Relaxed structures: Ba3HfTi2O9

In Ba3HfTi2O9, every Ti atom was replaced by Zr, Sn or Pb. Each began in the structure of Ba3HfTi2O9, and the atoms and the lattice relaxed within its symmetry.

Ba3HfPb2O9 (Pmm2), held on the lattice of Ba3HfTi2O9, relaxed in PBE (VASP):
{"group": "Pmm2", "cell": {"a": 4.094, "b": 12.158, "c": 4.201}, "sites": [["Ba", "1d", 0.5, 0.5, 0.572], ["Ba", "2h", 0.5, 0.1648, 0.572], ["Hf", "1a", 0, 0, 0.072], ["O", "1a", 0, 0, 0.572], ["O", "1b", 0, 0.5, 0.0721], ["O", "1c", 0.5, 0, 0.072], ["O", "2g", 0, 0.162, 0.072], ["O", "2g", 0, 0.3312, 0.572], ["O", "2h", 0.5, 0.3304, 0.072], ["Pb", "2g", 0, 0.3312, 0.0719]]}
